Relaxed structures: MgSc2CSn

In MgSc2CSn, one Mg atom in 6 was replaced by Ca, Zn or Cd. All runs used one cell of 30 atoms, in which the atoms and the lattice relaxed.

MgSc2CSn (P2/m), relaxed in r2SCAN:
{"group": "P2/m", "cell": {"a": 4.373, "b": 4.547, "c": 4.546, "beta": 90.02}, "sites": [["C", "1d", 0.5, 0, 0], ["Mg", "1a", 0, 0, 0], ["Sc", "1e", 0.5, 0.5, 0], ["Sc", "1g", 0.5, 0, 0.5], ["Sn", "1f", 0, 0.5, 0.5]]}

MgSc2CSn (P2/m), relaxed in PBEsol:
{"group": "P2/m", "cell": {"a": 4.35, "b": 4.508, "c": 4.507, "beta": 90.02}, "sites": [["C", "1d", 0.5, 0, 0], ["Mg", "1a", 0, 0, 0], ["Sc", "1e", 0.5, 0.5, 0], ["Sc", "1g", 0.5, 0, 0.5], ["Sn", "1f", 0, 0.5, 0.5]]}

MgSc2CSn (P2/m), relaxed in HSE06:
{"group": "P2/m", "cell": {"a": 4.373, "b": 4.539, "c": 4.539, "beta": 90.01}, "sites": [["C", "1d", 0.5, 0, 0], ["Mg", "1a", 0, 0, 0], ["Sc", "1e", 0.5, 0.5, 0], ["Sc", "1g", 0.5, 0, 0.5], ["Sn", "1f", 0, 0.5, 0.5]]}

Ca substituting for Mg in MgSc2CSn (P2/m), 1 in 6, relaxed in r2SCAN:
{"group": "C2/m", "cell": {"a": 12.741, "b": 9.103, "c": 10.011, "beta": 107.39}, "sites": [["C", "4i", 0.0844, 0.5, 0.8331], ["C", "4i", 0.0887, 0, 0.8241], ["C", "4i", 0.2498, 0.5, 0.5011], ["Ca", "2a", 0, 0, 0], ["Mg", "2b", 0, 0.5, 0], ["Mg", "4i", 0.1717, 0.5, 0.6702], ["Mg", "4i", 0.1727, 0, 0.6658], ["Sc", "4f", 0.25, 0.25, 0.5], ["Sc", "4i", 0.0791, 0, 0.3408], ["Sc", "4i", 0.0815, 0.5, 0.3352], ["Sc", "4i", 0.2463, 0.5, 0.0062], ["Sc", "8j", 0.0871, 0.2507, 0.827], ["Sn", "4h", 0, 0.2523, 0.5], ["Sn", "8j", 0.1649, 0.25, 0.1678]]}

Ca substituting for Mg in MgSc2CSn (P2/m), 1 in 6, relaxed in PBEsol:
{"group": "C2/m", "cell": {"a": 12.646, "b": 9.025, "c": 9.942, "beta": 107.5}, "sites": [["C", "4i", 0.0842, 0.5, 0.8332], ["C", "4i", 0.0883, 0, 0.8248], ["C", "4i", 0.2497, 0.5, 0.5011], ["Ca", "2a", 0, 0, 0], ["Mg", "2b", 0, 0.5, 0], ["Mg", "4i", 0.1713, 0.5, 0.67], ["Mg", "4i", 0.1722, 0, 0.6657], ["Sc", "4f", 0.25, 0.25, 0.5], ["Sc", "4i", 0.0794, 0, 0.3406], ["Sc", "4i", 0.0817, 0.5, 0.3352], ["Sc", "4i", 0.2464, 0.5, 0.0059], ["Sc", "8j", 0.087, 0.2507, 0.8272], ["Sn", "4h", 0, 0.2522, 0.5], ["Sn", "8j", 0.1649, 0.2499, 0.1676]]}

Ca substituting for Mg in MgSc2CSn (P2/m), 1 in 6, relaxed in HSE06:
{"group": "C2/m", "cell": {"a": 12.728, "b": 9.088, "c": 10.007, "beta": 107.44}, "sites": [["C", "4i", 0.0844, 0.5, 0.8331], ["C", "4i", 0.0887, 0, 0.8241], ["C", "4i", 0.2499, 0.5, 0.501], ["Ca", "2a", 0, 0, 0], ["Mg", "2b", 0, 0.5, 0], ["Mg", "4i", 0.1716, 0.5, 0.6701], ["Mg", "4i", 0.1725, 0, 0.6658], ["Sc", "4f", 0.25, 0.25, 0.5], ["Sc", "4i", 0.0792, 0, 0.3407], ["Sc", "4i", 0.0815, 0.5, 0.3351], ["Sc", "4i", 0.2462, 0.5, 0.0062], ["Sc", "8j", 0.0871, 0.2507, 0.827], ["Sn", "4h", 0, 0.2524, 0.5], ["Sn", "8j", 0.165, 0.2501, 0.1678]]}

Zn substituting for Mg in MgSc2CSn (P2/m), 1 in 6, relaxed in r2SCAN:
{"group": "C2/m", "cell": {"a": 12.558, "b": 9.112, "c": 9.766, "beta": 105.69}, "sites": [["C", "4i", 0.0789, 0, 0.8402], ["C", "4i", 0.0826, 0.5, 0.8333], ["C", "4i", 0.2495, 0, 0.5], ["Mg", "2b", 0, 0.5, 0], ["Mg", "4i", 0.1633, 0, 0.6681], ["Mg", "4i", 0.1634, 0.5, 0.6644], ["Sc", "4f", 0.25, 0.25, 0.5], ["Sc", "4i", 0.0849, 0.5, 0.3328], ["Sc", "4i", 0.0871, 0, 0.3283], ["Sc", "4i", 0.2475, 0, 0.005], ["Sc", "8j", 0.0801, 0.2501, 0.8375], ["Sn", "4h", 0, 0.2482, 0.5], ["Sn", "8j", 0.1704, 0.2538, 0.1683], ["Zn", "2a", 0, 0, 0]]}

Zn substituting for Mg in MgSc2CSn (P2/m), 1 in 6, relaxed in PBEsol:
{"group": "C2/m", "cell": {"a": 12.464, "b": 9.033, "c": 9.702, "beta": 105.84}, "sites": [["C", "4i", 0.0789, 0, 0.8405], ["C", "4i", 0.0827, 0.5, 0.8333], ["C", "4i", 0.2494, 0, 0.5002], ["Mg", "2b", 0, 0.5, 0], ["Mg", "4i", 0.163, 0, 0.6681], ["Mg", "4i", 0.1635, 0.5, 0.6643], ["Sc", "4f", 0.25, 0.25, 0.5], ["Sc", "4i", 0.0848, 0.5, 0.3326], ["Sc", "4i", 0.087, 0, 0.3281], ["Sc", "4i", 0.2475, 0, 0.005], ["Sc", "8j", 0.0801, 0.2501, 0.8376], ["Sn", "4h", 0, 0.2482, 0.5], ["Sn", "8j", 0.1703, 0.2535, 0.1681], ["Zn", "2a", 0, 0, 0]]}

Zn substituting for Mg in MgSc2CSn (P2/m), 1 in 6, relaxed in HSE06:
{"group": "C2/m", "cell": {"a": 12.555, "b": 9.093, "c": 9.776, "beta": 105.87}, "sites": [["C", "4i", 0.0795, 0, 0.8393], ["C", "4i", 0.0827, 0.5, 0.8333], ["C", "4i", 0.2496, 0, 0.4999], ["Mg", "2b", 0, 0.5, 0], ["Mg", "4i", 0.1638, 0, 0.6679], ["Mg", "4i", 0.1639, 0.5, 0.6648], ["Sc", "4f", 0.25, 0.25, 0.5], ["Sc", "4i", 0.0847, 0.5, 0.333], ["Sc", "4i", 0.0866, 0, 0.3292], ["Sc", "4i", 0.2479, 0, 0.0043], ["Sc", "8j", 0.0806, 0.2502, 0.8369], ["Sn", "4h", 0, 0.2484, 0.5], ["Sn", "8j", 0.1699, 0.2532, 0.168], ["Zn", "2a", 0, 0, 0]]}

Cd substituting for Mg in MgSc2CSn (P2/m), 1 in 6, relaxed in r2SCAN:
{"group": "C2/m", "cell": {"a": 12.644, "b": 9.106, "c": 9.88, "beta": 106.49}, "sites": [["C", "4i", 0.0833, 0.5, 0.8333], ["C", "4i", 0.0853, 0, 0.8289], ["C", "4i", 0.2498, 0.5, 0.5008], ["Cd", "2a", 0, 0, 0], ["Mg", "2b", 0, 0.5, 0], ["Mg", "4i", 0.1662, 0.5, 0.6667], ["Mg", "4i", 0.1666, 0, 0.6645], ["Sc", "4f", 0.25, 0.25, 0.5], ["Sc", "4i", 0.0834, 0.5, 0.3336], ["Sc", "4i", 0.0841, 0, 0.3324], ["Sc", "4i", 0.2498, 0, 0.0007], ["Sc", "8j", 0.0829, 0.2503, 0.8337], ["Sn", "4h", 0, 0.2499, 0.5], ["Sn", "8j", 0.1687, 0.2529, 0.1686]]}

Cd substituting for Mg in MgSc2CSn (P2/m), 1 in 6, relaxed in PBEsol:
{"group": "C2/m", "cell": {"a": 12.547, "b": 9.027, "c": 9.811, "beta": 106.62}, "sites": [["C", "4i", 0.0832, 0.5, 0.8333], ["C", "4i", 0.0849, 0, 0.8296], ["C", "4i", 0.2498, 0.5, 0.5007], ["Cd", "2a", 0, 0, 0], ["Mg", "2b", 0, 0.5, 0], ["Mg", "4i", 0.1658, 0.5, 0.6664], ["Mg", "4i", 0.1661, 0, 0.6643], ["Sc", "4f", 0.25, 0.25, 0.5], ["Sc", "4i", 0.0835, 0.5, 0.3334], ["Sc", "4i", 0.0844, 0, 0.3319], ["Sc", "4i", 0.2496, 0, 0.0012], ["Sc", "8j", 0.0827, 0.2503, 0.8341], ["Sn", "4h", 0, 0.2497, 0.5], ["Sn", "8j", 0.1689, 0.2529, 0.1686]]}

Cd substituting for Mg in MgSc2CSn (P2/m), 1 in 6, relaxed in HSE06:
{"group": "C2/m", "cell": {"a": 12.635, "b": 9.09, "c": 9.881, "beta": 106.61}, "sites": [["C", "4i", 0.0833, 0.5, 0.8333], ["C", "4i", 0.0853, 0, 0.8289], ["C", "4i", 0.2498, 0.5, 0.5008], ["Cd", "2a", 0, 0, 0], ["Mg", "2b", 0, 0.5, 0], ["Mg", "4i", 0.1665, 0.5, 0.6669], ["Mg", "4i", 0.1669, 0, 0.6646], ["Sc", "4f", 0.25, 0.25, 0.5], ["Sc", "4i", 0.0833, 0.5, 0.3337], ["Sc", "4i", 0.0839, 0, 0.3329], ["Sc", "4i", 0.25, 0.5, 0.9996], ["Sc", "8j", 0.0831, 0.2504, 0.8334], ["Sn", "4h", 0, 0.25, 0.5], ["Sn", "8j", 0.1684, 0.2526, 0.1684]]}
